Relaxed structures from a DFT study of interstitial W in GeSi (F-43m)

They can include metastable forms and reference structures, such as a clean host or a free molecule. Learned potentials proposed many of the starting structures, and made any amorphous part.

A periodic cell (Ge27Si27W, charge +4), relaxed in r2SCAN:
55
Lattice="-8.3202 0 8.3202 0 8.3202 8.3202 -8.3202 8.3202 0" pbc="T T T"
Ge -0.071 0.107 0.062
Ge -5.548 5.555 0.082
Ge -2.697 0.107 2.673
Ge -5.535 2.768 2.784
Ge -8.293 5.538 2.778
Ge -2.781 5.544 2.784
Ge -5.545 8.283 2.787
Si -4.151 4.143 4.155
Si -6.909 6.898 4.167
Si -9.671 9.701 4.205
Ge -5.539 0.028 5.534
Ge -8.294 2.768 5.545
Ge -2.777 2.766 5.531
Ge -5.536 5.511 5.539
Ge -10.984 5.556 5.524
Ge -0.067 5.553 5.544
Ge -8.298 8.28 5.529
Ge -2.777 8.282 5.548
Ge -5.548 10.937 5.542
Si -6.92 4.144 6.926
Si -4.163 6.899 6.913
Si -12.449 9.684 6.942
Si -9.702 12.437 6.946
Si -9.689 6.96 6.96
Si -6.967 9.661 6.962
Ge -5.536 2.77 8.296
Ge -8.289 5.545 8.295
Ge -2.775 5.541 8.299
Ge -11.07 8.33 8.33
Ge -5.53 8.282 8.293
Ge -8.319 11.075 8.321
Ge -11.047 2.764 8.354
Si -9.705 4.218 9.689
Si -12.44 6.958 9.706
Si -6.954 6.96 9.699
Si -15.182 9.7 9.722
Si -9.706 9.722 9.702
Si -4.211 9.712 9.666
Si -12.448 12.444 9.7
Si -6.944 12.436 9.705
Si -9.692 15.182 9.7
Ge -8.373 2.752 11.012
Ge -5.528 5.561 11.016
Ge -8.33 8.335 11.068
Ge -11.083 11.078 11.09
Si -9.7 6.958 12.443
Si -12.44 9.665 12.445
Si -9.681 12.436 12.448
Si -12.364 15.244 12.42
Si -6.946 9.687 12.454
Si -15.233 12.37 12.498
W -13.863 13.879 13.85
Si -9.728 9.711 15.191
Si -12.491 12.413 15.212
Si -15.31 15.237 15.337

A periodic cell (Ge27Si27W, charge +2), relaxed in r2SCAN:
55
Lattice="-8.3202 0 8.3202 0 8.3202 8.3202 -8.3202 8.3202 0" pbc="T T T"
Ge -5.592 5.548 0.063
Ge -2.712 0.144 2.717
Ge -2.775 5.541 2.775
Ge -5.539 8.292 2.774
Si -4.152 4.144 4.154
Si -6.917 6.909 4.157
Si -9.655 9.739 4.2
Ge -8.295 2.765 5.531
Ge -11.009 5.538 5.493
Ge -5.534 5.523 5.539
Ge -8.301 8.292 5.535
Ge -2.772 8.291 5.543
Ge -5.541 10.972 5.532
Ge -11.1 11.083 5.55
Ge -0.062 5.545 5.593
Si -6.92 4.146 6.923
Si -9.695 6.933 6.931
Si -4.151 6.907 6.924
Si -12.468 9.656 6.928
Si -6.946 9.675 6.947
Si -9.702 12.435 6.962
Ge -11.09 2.797 8.318
Ge -8.304 5.539 8.3
Ge -11.078 8.296 8.316
Ge -5.537 8.289 8.301
Ge -8.319 11.05 8.322
Ge -13.846 11.085 8.294
Ge -11.075 13.861 8.319
Ge -8.37 0.153 8.373
Si -9.704 4.188 9.694
Si -12.463 6.934 9.7
Si -6.934 6.929 9.695
Si -15.195 9.74 9.742
Si -9.695 9.675 9.7
Si -4.201 9.731 9.661
Si -12.428 12.431 9.691
Si -6.959 12.436 9.705
Si -9.696 15.243 9.703
Ge -5.481 5.54 11.008
Ge -8.319 2.807 11.076
Ge -8.312 8.295 11.082
Ge -11.071 11.049 11.078
Ge -5.548 11.083 11.104
Ge -8.312 13.863 11.081
Si -12.333 15.203 12.34
Si -12.446 9.673 12.45
Si -9.687 12.437 12.434
Si -9.7 6.933 12.463
Si -6.928 9.661 12.472
Si -15.219 12.438 12.491
W -13.859 13.895 13.86
Ge -13.864 16.589 13.865
Si -9.74 9.739 15.2
Si -12.496 12.438 15.21
Si -15.386 15.213 15.387

A periodic cell (Ge27Si27W, charge +2, atomic moments summing to 1.3 μB), relaxed in r2SCAN:
55
Lattice="-8.3202 0 8.3202 0 8.3202 8.3202 -8.3202 8.3202 0" pbc="T T T"
Ge -2.755 2.772 0.028
Ge -0.062 0.082 0.053
Ge -5.573 5.557 0.062
Ge -2.727 0.082 2.717
Ge -0.04 2.765 2.734
Ge -5.552 2.782 2.786
Ge -8.316 5.542 2.781
Ge -2.784 5.552 2.787
Ge -5.555 8.302 2.784
Si -4.163 4.163 4.165
Si -6.93 6.92 4.168
Si -9.693 9.719 4.202
Ge -8.313 2.781 5.549
Ge -5.547 5.536 5.549
Ge -11.031 5.551 5.529
Ge -8.316 8.301 5.545
Ge -5.552 10.984 5.548
Ge -5.547 0.045 5.553
Ge -2.782 2.781 5.551
Ge -0.049 5.55 5.57
Ge -2.781 8.3 5.554
Si -6.931 4.163 6.935
Si -4.166 6.921 6.932
Si -9.709 6.953 6.952
Si -12.462 9.707 6.954
Si -6.961 9.684 6.96
Si -9.705 12.459 6.959
Ge -5.545 2.781 8.314
Ge -2.78 5.542 8.318
Ge -8.31 5.552 8.313
Ge -11.088 8.324 8.332
Ge -5.544 8.3 8.315
Ge -8.328 11.075 8.33
Si -9.714 4.205 9.704
Si -12.468 6.954 9.71
Si -6.947 6.95 9.714
Si -15.217 9.719 9.723
Si -9.708 9.708 9.711
Si -4.203 9.724 9.691
Si -12.457 12.458 9.714
Si -6.958 12.459 9.709
Si -9.709 15.218 9.711
Ge -5.523 5.553 11.05
Ge -8.327 8.324 11.09
Ge -11.089 11.073 11.093
Si -12.405 15.287 12.436
Si -9.704 6.952 12.47
Si -12.459 9.683 12.461
Si -6.952 9.707 12.468
Si -15.256 12.404 12.484
Si -9.706 12.457 12.459
W -13.869 13.864 13.868
Si -9.729 9.726 15.218
Si -12.486 12.43 15.246
Si -15.311 15.29 15.324

A periodic cell (Ge27Si27W), relaxed in r2SCAN:
55
Lattice="-8.3202 0 8.3202 0 8.3202 8.3202 -8.3202 8.3202 0" pbc="T T T"
Ge -0.02 0.037 0.016
Ge -2.776 2.775 0.004
Ge -5.573 5.534 0.054
Ge -2.757 0.029 2.752
Ge -0.015 2.771 2.774
Ge -2.777 5.548 2.779
Ge -5.549 8.317 2.773
Si -4.163 4.162 4.166
Si -6.938 6.934 4.158
Si -9.707 9.715 4.18
Ge -8.323 2.78 5.542
Ge -11.05 5.53 5.535
Ge -5.548 5.55 5.548
Ge -2.772 8.316 5.546
Ge -5.548 11.028 5.547
Ge -5.537 0.061 5.551
Ge -8.323 8.313 5.551
Ge -11.096 11.095 5.561
Ge -8.366 13.847 5.575
Si -6.931 4.165 6.935
Si -9.713 6.939 6.939
Si -4.157 6.935 6.938
Si -6.946 9.701 6.944
Si -12.471 9.714 6.954
Si -9.704 12.467 6.958
Ge -8.319 5.549 8.321
Ge -11.096 8.314 8.323
Ge -5.549 8.316 8.322
Ge -13.861 11.101 8.329
Ge -8.329 11.069 8.331
Ge -11.088 13.86 8.324
Si -9.711 4.175 9.708
Si -12.481 6.94 9.707
Si -6.934 6.939 9.713
Si -15.244 9.723 9.717
Si -9.706 9.691 9.712
Si -4.177 9.719 9.703
Si -12.454 12.471 9.713
Si -6.958 12.468 9.709
Si -9.705 15.249 9.706
Ge -5.525 5.526 11.047
Ge -8.317 8.312 11.101
Ge -11.086 11.071 11.09
Ge -5.557 11.096 11.096
Ge -8.326 13.86 11.092
Si -9.702 6.936 12.483
Si -12.471 9.7 12.47
Si -6.945 9.713 12.476
Si -15.263 12.452 12.465
Si -9.713 12.473 12.463
Si -12.448 15.296 12.455
W -13.867 13.842 13.873
Si -9.717 9.723 15.24
Si -12.478 12.456 15.266
Si -15.286 15.294 15.288

A periodic cell (Ge27Si27W, charge -2), relaxed in r2SCAN:
55
Lattice="-8.3202 0 8.3202 0 8.3202 8.3202 -8.3202 8.3202 0" pbc="T T T"
Ge -5.562 5.551 0.042
Ge -5.56 8.307 2.776
Ge -8.336 11.073 2.772
Si -4.151 4.162 4.152
Si -6.938 6.92 4.157
Si -9.714 9.702 4.156
Ge -5.552 5.517 5.55
Ge -11.07 5.554 5.538
Ge -8.322 8.306 5.539
Ge -11.077 11.076 5.534
Ge -5.537 0.053 5.556
Ge -2.776 8.304 5.556
Ge -5.541 11.049 5.551
Ge -8.336 13.872 5.573
Si -4.159 6.916 6.939
Si -9.73 6.959 6.934
Si -12.495 9.744 6.927
Si -6.926 9.691 6.925
Si -9.686 12.471 6.925
Si -6.95 4.166 6.951
Ge -8.336 5.566 8.328
Ge -11.112 8.342 8.308
Ge -5.54 8.307 8.321
Ge -13.887 11.075 8.34
Ge -8.314 11.071 8.315
Ge -2.774 11.077 8.329
Ge -11.088 13.83 8.32
Ge -8.355 16.619 8.343
Si -9.711 4.169 9.709
Si -12.48 6.957 9.697
Si -6.938 6.957 9.725
Si -15.266 9.704 9.708
Si -9.707 9.708 9.711
Si -4.15 9.698 9.712
Si -12.487 12.471 9.72
Si -6.928 12.467 9.698
Si -9.707 15.23 9.703
Ge -5.539 5.543 11.058
Ge -11.087 5.56 11.091
Ge -8.304 8.341 11.118
Ge -11.102 11.076 11.102
Ge -5.534 11.069 11.086
Ge -8.325 13.834 11.091
Ge -11.064 16.603 11.066
Si -9.687 6.948 12.487
Si -12.489 9.69 12.487
Si -6.919 9.739 12.505
Si -15.27 12.458 12.453
Si -9.727 12.478 12.49
Si -12.484 15.37 12.472
Ge -8.341 11.08 13.885
W -13.864 13.85 13.871
Si -9.719 9.71 15.264
Si -12.459 12.472 15.279
Si -15.242 15.373 15.28

A periodic cell (Ge27Si27W, charge -2, atomic moments summing to 0.9 μB), relaxed in r2SCAN:
55
Lattice="-8.3202 0 8.3202 0 8.3202 8.3202 -8.3202 8.3202 0" pbc="T T T"
Ge -5.55 5.521 0.037
Ge -5.542 2.766 2.775
Ge -11.071 8.315 2.768
Ge -5.556 8.321 2.772
Ge -8.337 11.08 2.784
Si -4.152 4.166 4.165
Si -6.946 6.938 4.157
Si -9.712 9.713 4.17
Ge -5.549 5.55 5.549
Ge -5.542 0.033 5.555
Ge -8.328 8.318 5.559
Ge -5.547 11.047 5.551
Ge -11.081 11.089 5.562
Ge -8.321 13.855 5.582
Si -6.945 4.166 6.935
Si -9.743 6.936 6.92
Si -4.151 6.936 6.942
Si -12.489 9.713 6.934
Si -6.931 9.709 6.94
Si -9.682 12.484 6.943
Ge -8.337 5.557 8.32
Ge -11.109 8.317 8.319
Ge -5.542 8.32 8.328
Ge -0.03 8.313 8.333
Ge -13.877 11.084 8.326
Ge -8.318 11.077 8.331
Ge -2.769 11.083 8.316
Ge -11.083 13.851 8.323
Si -9.711 4.159 9.709
Si -12.491 6.935 9.708
Si -6.924 6.931 9.713
Si -15.268 9.714 9.705
Si -9.704 9.694 9.712
Si -4.15 9.712 9.714
Si -12.479 12.478 9.709
Si -6.938 12.481 9.71
Si -9.711 15.249 9.709
Ge -11.082 5.559 11.101
Ge -8.301 8.315 11.107
Ge -11.097 11.077 11.088
Ge -13.86 13.836 11.064
Ge -8.333 13.854 11.097
Si -15.263 12.444 12.445
Si -12.491 15.339 12.42
Si -9.674 6.936 12.502
Si -12.487 9.711 12.476
Si -6.922 9.712 12.492
Si -9.733 12.485 12.474
Ge -11.093 13.862 13.836
Ge -11.091 8.322 13.862
Ge -8.337 11.09 13.858
W -13.867 13.849 13.871
Si -9.709 9.716 15.253
Si -12.472 12.453 15.28
Si -15.247 15.341 15.316

A periodic cell (Ge27Si27W, charge -1, atomic moments summing to 0.5 μB), relaxed in r2SCAN:
55
Lattice="-8.3202 0 8.3202 0 8.3202 8.3202 -8.3202 8.3202 0" pbc="T T T"
Ge -5.573 5.545 0.041
Ge -0.009 2.767 2.773
Ge -5.553 8.312 2.771
Si -4.16 4.163 4.16
Si -6.943 6.93 4.155
Si -9.711 9.71 4.164
Ge -11.064 5.544 5.529
Ge -5.549 5.545 5.549
Ge -8.328 8.31 5.546
Ge -2.77 8.312 5.549
Ge -11.086 11.089 5.548
Ge -5.539 0.049 5.557
Ge -5.545 11.036 5.55
Ge -8.348 13.858 5.577
Si -6.939 4.165 6.94
Si -9.723 6.943 6.934
Si -4.154 6.929 6.942
Si -12.481 9.725 6.937
Si -6.938 9.692 6.934
Si -9.693 12.47 6.944
Ge -8.325 5.559 8.325
Ge -11.103 8.326 8.316
Ge -5.548 8.311 8.325
Ge -0.031 8.319 8.342
Ge -13.871 11.089 8.331
Ge -8.32 11.066 8.322
Ge -2.779 11.09 8.323
Ge -11.089 13.842 8.325
Si -9.711 4.17 9.708
Si -12.483 6.944 9.699
Si -6.933 6.942 9.725
Si -15.256 9.711 9.708
Si -9.704 9.696 9.713
Si -4.163 9.708 9.707
Si -12.471 12.468 9.72
Si -6.946 12.471 9.699
Si -9.709 15.239 9.705
Ge -5.523 5.536 11.06
Ge -11.094 5.556 11.095
Ge -8.307 8.326 11.115
Ge -11.093 11.068 11.097
Ge -5.547 11.088 11.087
Ge -8.329 13.845 11.09
Ge -11.071 16.634 11.068
Si -9.692 6.938 12.488
Si -12.481 9.693 12.479
Si -6.926 9.724 12.492
Si -15.264 12.454 12.466
Si -9.722 12.474 12.476
Si -12.463 15.347 12.466
Ge -8.331 11.09 13.871
W -13.865 13.852 13.872
Si -9.714 9.715 15.255
Si -12.475 12.463 15.269
Si -15.268 15.347 15.281

A periodic cell (Ge27Si27W, charge +1, atomic moments summing to 0.7 μB), relaxed in r2SCAN:
55
Lattice="-8.3202 0 8.3202 0 8.3202 8.3202 -8.3202 8.3202 0" pbc="T T T"
Ge -2.721 0.091 2.725
Ge -2.77 5.541 2.771
Ge -5.538 8.296 2.766
Si -4.152 4.152 4.154
Si -6.923 6.917 4.152
Si -9.673 9.728 4.19
Ge -11.032 5.53 5.501
Ge -5.536 5.532 5.539
Ge -13.859 8.317 5.545
Ge -8.308 8.295 5.538
Ge -2.765 8.294 5.538
Ge -5.538 10.986 5.537
Ge -11.092 11.09 5.55
Ge -8.358 13.851 5.583
Si -6.922 4.152 6.923
Si -9.703 6.929 6.927
Si -4.149 6.916 6.926
Si -12.461 9.682 6.934
Si -6.942 9.679 6.944
Si -9.694 12.448 6.958
Ge -11.085 2.776 8.318
Ge -8.306 5.541 8.305
Ge -11.082 8.298 8.313
Ge -5.539 8.293 8.309
Ge -13.847 11.089 8.303
Ge -8.319 11.052 8.322
Ge -11.08 13.853 8.316
Ge -8.36 0.09 8.357
Ge -5.582 13.858 8.361
Si -9.702 4.179 9.694
Si -12.468 6.929 9.693
Si -6.927 6.924 9.704
Si -15.211 9.726 9.721
Si -9.695 9.675 9.7
Si -4.189 9.722 9.677
Si -12.435 12.444 9.7
Si -6.956 12.45 9.697
Si -9.7 15.236 9.703
Ge -13.805 13.853 11.033
Ge -8.32 2.782 11.074
Ge -8.309 8.296 11.087
Ge -11.073 11.049 11.078
Ge -5.549 11.089 11.094
Ge -8.313 13.854 11.083
Si -9.699 12.449 12.44
Si -12.384 15.26 12.394
Si -9.69 6.926 12.47
Si -12.453 9.678 12.454
Si -6.931 9.683 12.466
Si -15.235 12.428 12.475
Ge -8.303 11.089 13.849
W -13.856 13.85 13.859
Si -9.722 9.727 15.21
Si -12.48 12.434 15.234
Si -15.331 15.266 15.329

A periodic cell (Ge27Si27W, charge +3, atomic moments summing to 0.7 μB), relaxed in r2SCAN:
55
Lattice="-8.3202 0 8.3202 0 8.3202 8.3202 -8.3202 8.3202 0" pbc="T T T"
Ge -5.564 5.553 0.075
Ge -2.7 0.12 2.691
Ge -5.54 2.766 2.782
Ge -8.303 5.538 2.773
Ge -2.776 5.541 2.779
Ge -5.542 8.288 2.781
Si -4.151 4.144 4.153
Si -6.913 6.903 4.163
Si -9.664 9.715 4.201
Ge -8.296 2.765 5.54
Ge -2.777 2.765 5.537
Ge -5.537 5.515 5.538
Ge -10.999 5.55 5.515
Ge -8.298 8.286 5.534
Ge -2.776 8.285 5.544
Ge -5.541 10.957 5.539
Ge -0.062 5.55 5.561
Si -6.922 4.144 6.924
Si -9.691 6.948 6.949
Si -4.16 6.902 6.916
Si -12.457 9.673 6.936
Si -6.955 9.67 6.955
Si -9.703 12.438 6.951
Ge -11.065 2.776 8.337
Ge -5.535 2.766 8.296
Ge -8.297 5.541 8.299
Ge -2.771 5.538 8.306
Ge -11.073 8.317 8.325
Ge -5.533 8.286 8.296
Ge -8.318 11.067 8.32
Ge -8.381 0.119 8.375
Si -9.702 4.199 9.693
Si -12.448 6.949 9.706
Si -6.946 6.947 9.695
Si -15.192 9.713 9.729
Si -9.701 9.705 9.7
Si -4.204 9.719 9.664
Si -12.446 12.439 9.697
Si -6.951 12.438 9.706
Si -9.695 15.204 9.699
Ge -8.343 2.775 11.046
Ge -5.511 5.555 11.017
Ge -8.323 8.319 11.072
Ge -11.079 11.068 11.084
Si -9.701 6.948 12.45
Si -12.443 9.671 12.447
Si -9.687 12.437 12.446
Si -12.353 15.231 12.384
Si -6.938 9.675 12.46
Si -15.229 12.399 12.495
W -13.858 13.887 13.858
Ge -13.858 16.636 13.857
Si -9.733 9.72 15.196
Si -12.492 12.424 15.219
Si -15.34 15.229 15.355

A periodic cell (Ge64Si64W), relaxed in r2SCAN:
129
Lattice="-11.0936 0 11.0936 0 11.0936 11.0936 -11.0936 11.0936 0" pbc="T T T"
Ge -0.017 0.017 0.019
Ge -2.771 2.774 0.004
Ge -5.532 5.531 0.015
Ge -8.328 8.322 0.054
Ge -2.776 0.005 2.775
Ge -5.542 2.775 2.775
Ge -0.004 2.775 2.771
Ge -2.773 5.548 2.774
Ge -11.092 8.319 2.772
Ge -8.319 11.091 2.77
Si -4.164 4.169 4.163
Si -6.934 6.933 4.157
Si -9.705 9.706 4.16
Si -12.477 12.478 4.162
Ge -5.53 0.019 5.531
Ge -2.775 2.776 5.541
Ge -11.092 5.548 5.548
Ge -0.015 5.531 5.531
Ge -13.866 8.319 5.546
Ge -8.319 8.319 5.546
Ge -11.093 11.093 5.549
Ge -5.547 11.092 5.548
Ge -8.319 13.866 5.546
Ge -5.55 5.55 5.552
Si -6.934 4.156 6.936
Si -9.705 6.935 6.935
Si -4.156 6.933 6.935
Si -12.482 9.706 6.936
Si -6.934 9.705 6.934
Si -15.247 12.488 6.938
Si -9.705 12.481 6.936
Si -12.486 15.248 6.938
Ge -8.318 0.052 8.321
Ge -8.32 5.545 8.32
Ge -16.585 8.321 8.314
Ge -11.095 8.319 8.322
Ge -5.545 8.32 8.32
Ge -0.054 8.32 8.329
Ge -13.871 11.092 8.323
Ge -8.32 11.092 8.321
Ge -16.641 13.864 8.325
Ge -11.096 13.867 8.323
Ge -13.868 16.637 8.326
Ge -8.321 16.584 8.32
Si -9.706 4.157 9.706
Si -12.483 6.933 9.706
Si -6.935 6.935 9.705
Si -15.254 9.714 9.72
Si -9.706 9.705 9.707
Si -4.157 9.706 9.705
Si -18.016 12.479 9.722
Si -12.479 12.475 9.704
Si -6.935 12.482 9.706
Si -15.257 15.252 9.708
Si -9.718 15.251 9.719
Si -12.481 18.011 9.722
Ge -5.548 5.549 11.092
Ge -11.09 5.55 11.091
Ge -13.866 8.322 11.096
Ge -8.321 8.32 11.095
Ge -16.631 11.101 11.101
Ge -11.093 11.092 11.094
Ge -5.548 11.092 11.091
Ge -19.411 13.868 11.096
Ge -13.868 13.863 11.088
Ge -8.322 13.867 11.096
Ge -11.104 16.626 11.105
Ge -13.866 19.412 11.094
Si -12.477 4.167 12.477
Si -15.251 6.94 12.485
Si -9.705 6.933 12.484
Si -18.015 9.716 12.477
Si -12.477 9.705 12.479
Si -6.935 9.707 12.482
Si -20.794 12.486 12.486
Si -15.248 12.483 12.486
Si -9.704 12.475 12.479
Si -4.163 12.478 12.476
Si -12.487 15.242 12.488
Si -6.939 15.248 12.488
Si -18.025 15.255 12.479
Si -15.254 18.027 12.478
Si -9.72 18.012 12.48
Si -12.487 20.796 12.488
Ge -16.641 8.324 13.868
Ge -11.093 8.323 13.868
Ge -5.545 8.319 13.866
Ge -13.867 11.088 13.867
Ge -8.322 11.092 13.871
Ge -16.646 13.863 13.868
Ge -11.087 13.863 13.869
Ge -19.408 16.64 13.868
Ge -13.866 16.645 13.868
Ge -8.326 16.638 13.869
Si -12.487 12.484 15.248
Si -6.938 12.486 15.248
Si -20.795 15.248 15.247
Si -15.245 15.242 15.247
Si -15.249 20.795 15.25
Si -12.484 6.941 15.251
Si -15.255 9.706 15.256
Si -9.718 9.716 15.257
Si -18.031 12.474 15.255
Si -9.707 15.252 15.259
Si -18.01 18.013 15.254
Si -12.476 18.029 15.255
Ge -13.867 8.324 16.642
Ge -8.314 8.318 16.586
Ge -11.102 11.101 16.632
Ge -13.866 13.863 16.648
Ge -8.323 13.864 16.643
Ge -16.629 16.626 16.631
Si -12.476 9.716 18.016
Si -15.255 12.474 18.03
Si -9.719 12.476 18.017
Si -18.015 15.249 18.016
Si -12.477 15.254 18.027
Si -20.824 18 18.002
Si -15.252 18.014 18.012
Si -17.998 20.827 18
Ge -13.863 11.092 19.412
Ge -16.638 13.866 19.413
Ge -11.094 13.866 19.411
Ge -13.867 16.639 19.41
W -19.414 19.411 19.415
Si -12.484 12.485 20.796
Si -15.246 15.248 20.796
Si -18.002 18.001 20.824
Si -20.83 20.827 20.83

A periodic cell (Ge64Si64W, charge +1, atomic moments summing to 0.7 μB), relaxed in r2SCAN:
129
Lattice="-11.0936 0 11.0936 0 11.0936 11.0936 -11.0936 11.0936 0" pbc="T T T"
Ge -0.015 0.031 0.015
Ge -2.771 2.77 0.002
Ge -5.514 5.529 0.014
Ge -8.333 8.325 0.082
Ge -2.765 -0.001 2.766
Ge -5.54 2.779 2.766
Ge -0.002 2.769 2.772
Ge -2.772 5.54 2.773
Ge -11.094 8.317 2.778
Ge -5.547 8.316 2.78
Ge -8.319 11.091 2.778
Si -4.163 4.162 4.164
Si -6.936 6.928 4.163
Si -9.705 9.7 4.162
Si -12.477 12.474 4.161
Ge -5.488 0.056 5.489
Ge -2.767 2.778 5.542
Ge -11.089 5.543 5.548
Ge -0.014 5.527 5.516
Ge -13.86 8.314 5.549
Ge -8.319 8.318 5.549
Ge -2.78 8.316 5.548
Ge -11.092 11.09 5.547
Ge -5.545 11.086 5.546
Ge -8.317 13.853 5.543
Ge -8.323 2.767 5.555
Ge -5.551 5.544 5.551
Si -6.937 4.154 6.938
Si -9.705 6.93 6.933
Si -4.162 6.928 6.937
Si -12.476 9.7 6.934
Si -6.931 9.702 6.932
Si -9.703 12.471 6.935
Si -12.478 15.25 6.944
Si -15.236 12.492 6.952
Ge -8.311 0.01 8.31
Ge -5.554 2.768 8.325
Ge -8.32 5.547 8.321
Ge -16.596 8.337 8.296
Ge -11.09 8.317 8.32
Ge -5.548 8.318 8.32
Ge -0.081 8.325 8.332
Ge -13.862 11.085 8.323
Ge -8.319 11.085 8.32
Ge -2.778 11.091 8.32
Ge -11.096 13.854 8.321
Ge -5.542 13.852 8.318
Ge -8.319 16.547 8.318
Ge -13.877 16.63 8.323
Si -9.703 4.154 9.703
Si -12.476 6.928 9.703
Si -6.933 6.93 9.705
Si -15.254 9.711 9.721
Si -9.706 9.701 9.706
Si -4.161 9.7 9.706
Si -18.021 12.461 9.717
Si -12.48 12.47 9.713
Si -6.935 12.471 9.704
Si -15.258 15.241 9.712
Si -9.728 15.233 9.729
Si -12.493 17.998 9.728
Ge -11.09 5.543 11.09
Ge -5.548 5.544 11.09
Ge -13.86 8.316 11.092
Ge -8.32 8.317 11.09
Ge -2.779 8.317 11.095
Ge -16.634 11.094 11.102
Ge -11.092 11.087 11.094
Ge -5.547 11.09 11.092
Ge -19.412 13.863 11.09
Ge -13.869 13.858 11.094
Ge -8.32 13.854 11.097
Ge -11.105 16.623 11.106
Si -12.477 4.158 12.477
Si -15.245 6.942 12.488
Si -9.703 6.928 12.476
Si -18.009 9.718 12.491
Si -12.477 9.702 12.479
Si -6.934 9.7 12.477
Si -20.788 12.484 12.488
Si -15.247 12.473 12.485
Si -9.711 12.47 12.482
Si -4.161 12.473 12.477
Si -18.02 15.244 12.475
Si -12.487 15.237 12.488
Si -6.944 15.252 12.477
Si -15.255 18.016 12.479
Si -9.727 17.998 12.495
Si -12.478 20.788 12.478
Ge -8.317 5.539 13.858
Ge -11.091 8.316 13.861
Ge -5.549 8.315 13.862
Ge -13.867 11.083 13.867
Ge -8.323 11.086 13.863
Ge -16.641 13.858 13.864
Ge -11.094 13.858 13.87
Ge -13.866 16.638 13.867
Ge -8.322 16.63 13.877
Si -12.486 6.942 15.247
Si -12.485 12.473 15.248
Si -6.95 12.492 15.237
Si -20.787 15.239 15.245
Si -15.244 15.236 15.244
Si -15.235 20.781 15.237
Si -15.254 9.7 15.255
Si -9.721 9.712 15.255
Si -18.021 12.47 15.253
Si -9.711 15.24 15.259
Si -18.013 18.004 15.252
Si -12.477 18.016 15.255
Ge -8.298 8.338 16.597
Ge -11.104 11.094 16.634
Ge -13.865 13.858 16.641
Ge -16.629 16.622 16.629
Si -12.491 9.717 18.01
Si -15.252 12.47 18.022
Si -9.716 12.46 18.02
Si -18.004 15.23 18.006
Si -12.474 15.244 18.02
Si -20.833 17.98 18.032
Si -15.25 18.003 18.012
Si -17.955 20.839 17.955
Ge -11.089 13.862 19.411
Ge -13.857 16.631 19.411
W -19.405 19.42 19.404
Si -12.487 12.484 20.789
Si -15.244 15.239 20.788
Si -18.031 17.98 20.834
Si -20.857 20.772 20.858

A periodic cell (Ge27Si27W, charge +2, net moment 2 μB), relaxed in HSE06:
55
Lattice="-8.3202 0 8.3202 0 8.3202 8.3202 -8.3202 8.3202 0" pbc="T T T"
Ge -2.754 2.767 0.028
Ge -0.062 0.073 0.051
Ge -5.571 5.561 0.071
Ge -2.729 0.072 2.718
Ge -0.042 2.757 2.732
Ge -5.546 2.778 2.784
Ge -8.318 5.545 2.78
Ge -2.781 5.544 2.784
Ge -5.555 8.304 2.782
Si -4.164 4.166 4.167
Si -6.932 6.925 4.167
Si -9.697 9.719 4.194
Ge -2.78 2.777 5.547
Ge -5.548 5.539 5.55
Ge -11.024 5.556 5.531
Ge -8.317 8.305 5.543
Ge -5.552 10.985 5.547
Ge -5.548 0.044 5.552
Ge -8.314 2.776 5.553
Ge -0.053 5.555 5.567
Ge -2.779 8.303 5.556
Si -6.931 4.166 6.933
Si -4.165 6.925 6.932
Si -9.7 6.956 6.955
Si -12.461 9.713 6.956
Si -6.959 9.684 6.959
Si -9.71 12.459 6.958
Ge -5.55 2.777 8.316
Ge -8.313 5.543 8.317
Ge -2.779 5.544 8.319
Ge -11.089 8.32 8.329
Ge -5.542 8.303 8.318
Ge -8.326 11.076 8.329
Si -9.715 4.199 9.704
Si -12.464 6.956 9.717
Si -6.95 6.953 9.706
Si -15.223 9.717 9.72
Si -9.707 9.707 9.711
Si -4.196 9.724 9.693
Si -12.459 12.459 9.709
Si -6.958 12.458 9.715
Si -9.709 15.226 9.71
Ge -5.529 5.556 11.045
Ge -8.325 8.321 11.093
Ge -11.089 11.076 11.094
Si -12.401 15.287 12.435
Si -9.711 6.954 12.468
Si -12.459 9.684 12.46
Si -6.952 9.713 12.466
Si -15.263 12.402 12.479
Si -9.701 12.457 12.46
W -13.869 13.861 13.869
Si -9.727 9.725 15.223
Si -12.482 12.434 15.251
Si -15.311 15.29 15.33

A periodic cell (Ge27Si27W, charge +1, net moment 1 μB), relaxed in HSE06:
55
Lattice="-8.3202 0 8.3202 0 8.3202 8.3202 -8.3202 8.3202 0" pbc="T T T"
Ge -5.582 5.541 0.051
Ge -2.726 0.079 2.729
Ge -2.77 5.534 2.77
Ge -5.541 8.297 2.767
Si -4.154 4.153 4.155
Si -6.924 6.919 4.153
Si -9.677 9.727 4.181
Ge -11.022 5.535 5.501
Ge -5.537 5.532 5.539
Ge -8.31 8.298 5.535
Ge -2.766 8.296 5.541
Ge -5.537 10.99 5.538
Ge -11.091 11.086 5.547
Ge -0.049 5.535 5.583
Si -6.92 4.153 6.922
Si -9.695 6.93 6.93
Si -4.15 6.917 6.926
Si -12.461 9.685 6.935
Si -6.941 9.679 6.943
Si -9.701 12.45 6.958
Ge -11.082 2.773 8.318
Ge -8.306 5.533 8.306
Ge -11.084 8.294 8.312
Ge -5.535 8.296 8.311
Ge -13.85 11.085 8.304
Ge -8.318 11.055 8.321
Ge -11.078 13.857 8.318
Ge -8.354 0.079 8.353
Si -9.701 4.175 9.696
Si -12.467 6.929 9.7
Si -6.929 6.926 9.696
Si -15.216 9.725 9.718
Si -9.696 9.676 9.7
Si -4.181 9.723 9.681
Si -12.437 12.448 9.693
Si -6.956 12.452 9.703
Si -9.699 15.247 9.701
Ge -5.488 5.537 11.023
Ge -8.319 2.778 11.075
Ge -8.309 8.291 11.087
Ge -11.074 11.055 11.078
Ge -5.545 11.086 11.093
Ge -8.315 13.859 11.081
Si -9.692 12.451 12.441
Si -12.385 15.251 12.392
Si -9.699 6.927 12.468
Si -12.453 9.679 12.454
Si -6.933 9.685 12.464
Si -15.24 12.44 12.474
Ge -8.303 11.085 13.852
W -13.856 13.843 13.86
Ge -13.859 16.634 13.864
Si -9.719 9.725 15.216
Si -12.475 12.444 15.238
Si -15.331 15.256 15.33
